Relaxed structures: Fe5Co3

In Fe5Co3, every Co atom was replaced by Mn, Ni or Pt. Each began in the structure of Fe5Co3, and the atoms and the lattice relaxed within its symmetry.

Fe5Co3 (I4/mmm), spin-polarized, relaxed in r2SCAN:
{"group": "I4/mmm", "cell": {"a": 4.005, "c": 11.364}, "sites": [["Co", "2b", 0, 0, 0.5], ["Co", "4e", 0, 0, 0.2503], ["Fe", "2a", 0, 0, 0], ["Fe", "8g", 0, 0.5, 0.1254]]}

Fe5Co3 (I4/mmm), spin-polarized, relaxed in PBEsol:
{"group": "I4/mmm", "cell": {"a": 3.964, "c": 11.226}, "sites": [["Co", "2b", 0, 0, 0.5], ["Co", "4e", 0, 0, 0.2503], ["Fe", "2a", 0, 0, 0], ["Fe", "8g", 0, 0.5, 0.1251]]}

Fe5Co3 (I4/mmm), spin-polarized, relaxed in HSE06:
{"group": "I4/mmm", "cell": {"a": 4.039, "c": 11.692}, "sites": [["Co", "2b", 0, 0, 0.5], ["Co", "4e", 0, 0, 0.2501], ["Fe", "2a", 0, 0, 0], ["Fe", "8g", 0, 0.5, 0.1278]]}

Fe5Ni3 (I4/mmm), spin-polarized, unstable to distortion according to a learned potential, relaxed in PBEsol:
{"group": "I4/mmm", "cell": {"a": 4.097, "c": 10.549}, "sites": [["Fe", "2a", 0, 0, 0], ["Fe", "8g", 0, 0.5, 0.1254], ["Ni", "2b", 0, 0, 0.5], ["Ni", "4e", 0, 0, 0.2536]]}

Fe5Pt3 (I4/mmm), spin-polarized, relaxed in PBEsol:
{"group": "I4/mmm", "cell": {"a": 3.75, "c": 14.757}, "sites": [["Fe", "2a", 0, 0, 0], ["Fe", "8g", 0, 0.5, 0.1229], ["Pt", "2b", 0, 0, 0.5], ["Pt", "4e", 0, 0, 0.2498]]}

Fe5Pt3 (I4/mmm), spin-polarized, relaxed in HSE06:
{"group": "I4/mmm", "cell": {"a": 3.841, "c": 15.082}, "sites": [["Fe", "2a", 0, 0, 0], ["Fe", "8g", 0, 0.5, 0.1256], ["Pt", "2b", 0, 0, 0.5], ["Pt", "4e", 0, 0, 0.2502]]}

Fe5Pt3 (I4/mmm), held on the lattice of Fe5Co3, spin-polarized, relaxed in r2SCAN:
{"group": "I4/mmm", "cell": {"a": 4.004, "c": 11.365}, "sites": [["Fe", "2a", 0, 0, 0], ["Fe", "8g", 0, 0.5, 0.1196], ["Pt", "2b", 0, 0, 0.5], ["Pt", "4e", 0, 0, 0.2469]]}

Fe5Pt3 (I4/mmm), held on the lattice of Fe5Co3, spin-polarized, relaxed in PBEsol:
{"group": "I4/mmm", "cell": {"a": 3.964, "c": 11.226}, "sites": [["Fe", "2a", 0, 0, 0], ["Fe", "8g", 0, 0.5, 0.1184], ["Pt", "2b", 0, 0, 0.5], ["Pt", "4e", 0, 0, 0.2475]]}
